Orthorhombic MgHg2Se2Te from first principles

This crystal was modelled from MgZn2Se2Te (Cmc21; itself made from ZnSe by substitution) by replacing Zn by Hg.

Method
The geometry is from r2SCAN (our DFT code, 500 eV cutoff) under symmetry constraints. Single-point runs followed with the hybrid HSE06 (our DFT code).

Computing times, on virtual CPUs of a shared AMD EPYC server
Method | k-points | One run
r2SCAN (our DFT code) | 6×4×6 | 2.5 min on 2 CPUs
mTASK (VASP) | 6×4×6 | not given
HSE06 (our DFT code) | 4×2×4 | 60 s on 4 CPUs
PBEsol0 (our DFT code) | 4×2×4 | 82 s on 4 CPUs
One run is the wall time to compute the 12-atom cell from scratch, at fixed geometry with those k-points, plus any analysis of its bands, orbitals and charges, which differs between methods.

Spin-orbit coupling is left out of the properties listed below, though the crystal holds Hg and Te. For the thermal conductivity, force constants were fitted to randomly displaced supercells, with k-meshes of their own, for the phonons' Boltzmann equation with three-phonon, four-phonon and isotope scattering. The crystal is perfect, ordered and at its 0 K volume, and conduction and scattering by electrons are left out. With r2SCAN or PBEsol, half of about 90 measured crystals came within a fifth and nine in ten within a factor of 2, not counting the softest and most anharmonic, for which no value is given. Heat that tunnels between modes is added, by Wigner's formula. Where a gap was too narrow for Born charges, long-range dipole forces are left out, which in tests changed a value by up to about 10%. Where vibrations are sensitive to thermal motion, as here, PBEsol has typically come out a sixth too low. A random alloy can conduct several times less than an ordered one, and tens of times less if its masses differ widely. A learned potential lacks long-range dipole forces, and is typically 10 to 25% from DFT.

Structure
data_MgHg2Se2Te
_symmetry_space_group_name_H-M 'Cmc21'
_symmetry_Int_Tables_number 36
_cell_length_a 4.426
_cell_length_b 22.78
_cell_length_c 7.208
_cell_angle_alpha 90
_cell_angle_beta 90
_cell_angle_gamma 90
loop_
_atom_site_label
_atom_site_fract_x
_atom_site_fract_y
_atom_site_fract_z
Mg1 0 0.054 0.0049
Hg1 0 0.2862 0.4847
Hg2 0 0.3975 0.0092
Se1 0 0.0505 0.367
Se2 0 0.399 0.3837
Te1 0 0.7189 0.3755

Stability
At 0 K, r2SCAN finds no imaginary vibration at the zone centre.

Properties
Band gap (eV): r2SCAN gives 0.08, HSE06 gives 0.43
Formation energy (eV/atom): r2SCAN gives −0.611
Volume per atom (Å³): r2SCAN gives 30.28
Mean lattice thermal conductivity at 300 K (W/(m K)): r2SCAN gives 0.47

The r2SCAN gap is so narrow that the bands may be crossed or inverted. The hybrid PBEsol0 in our DFT code disagrees on the band gap, giving 0.93 eV. PBEsol in our DFT code disagrees on the mean lattice thermal conductivity at 300 K, giving 0.66 W/(m K).